Relaxed structures: Zr

The outermost plane of Zr on both faces of a (10-11) film of Zr was replaced by Y or Hf. The film has 8 atoms in its cell. They relaxed, at the in-plane lattice that an earlier step gave it.

A (10-11) film of Zr, about 10 Å thick, relaxed in PBE (Quantum ESPRESSO):
8
Lattice="3.2303 -0.0013 0 -1.6132 5.8861 0 0 0 20.7993" pbc="T T F"
Zr 1.61 3.749 6.625
Zr 1.608 0.58 6.987
Zr -0.006 2.528 8.937
Zr 1.61 5.265 9.304
Zr 1.609 1.157 11.495
Zr -0.006 3.895 11.862
Zr 1.611 5.842 13.812
Zr 1.609 2.673 14.174

A (10-11) film of Zr, about 10 Å thick, relaxed in r2SCAN (our DFT code):
8
Lattice="3.2303 -0.0013 0 -1.6132 5.8861 0 0 0 20.7993" pbc="T T F"
Zr 1.608 3.798 6.609
Zr 1.613 0.603 6.982
Zr -0.004 2.546 8.936
Zr 1.61 5.274 9.318
Zr 1.609 1.148 11.482
Zr -0.007 3.878 11.863
Zr 1.606 5.819 13.817
Zr 1.611 2.624 14.19

A (10-11) film of Zr, about 10 Å thick, with Y for the outermost Zr, relaxed in PBE (Quantum ESPRESSO):
8
Lattice="3.2303 -0.0013 0 -1.6132 5.8861 0 0 0 20.5371" pbc="T T F"
Y 1.61 3.863 6.197
Zr 1.609 0.703 6.948
Zr -0.006 2.53 8.854
Zr 1.61 5.243 9.219
Zr 1.609 1.179 11.318
Zr -0.005 3.893 11.683
Zr 1.61 5.719 13.589
Y 1.609 2.559 14.34

A (10-11) film of Zr, about 10 Å thick, with Y for the outermost Zr, relaxed in r2SCAN (our DFT code):
8
Lattice="3.2303 -0.0013 0 -1.6132 5.8861 0 0 0 20.5371" pbc="T T F"
Y 1.609 3.909 6.187
Zr 1.609 0.748 6.937
Zr -0.006 2.542 8.855
Zr 1.61 5.258 9.22
Zr 1.609 1.163 11.317
Zr -0.005 3.882 11.682
Zr 1.61 5.674 13.6
Y 1.61 2.513 14.35

A (10-11) film of Zr, about 10 Å thick, with Hf for the outermost Zr, relaxed in PBE (Quantum ESPRESSO):
8
Lattice="3.2303 -0.0013 0 -1.6132 5.8861 0 0 0 20.5371" pbc="T T F"
Hf 1.609 3.791 6.517
Zr 1.609 0.583 6.856
Zr -0.006 2.536 8.798
Zr 1.61 5.268 9.183
Zr 1.609 1.154 11.354
Zr -0.006 3.887 11.739
Zr 1.61 5.839 13.681
Hf 1.61 2.631 14.02

A (10-11) film of Zr, about 10 Å thick, with Hf for the outermost Zr, relaxed in r2SCAN (our DFT code):
8
Lattice="3.2303 -0.0013 0 -1.6132 5.8861 0 0 0 20.5371" pbc="T T F"
Hf 1.609 3.841 6.51
Zr 1.609 0.605 6.851
Zr -0.006 2.555 8.796
Zr 1.61 5.277 9.199
Zr 1.609 1.145 11.338
Zr -0.005 3.868 11.741
Zr 1.61 5.817 13.686
Hf 1.61 2.581 14.027
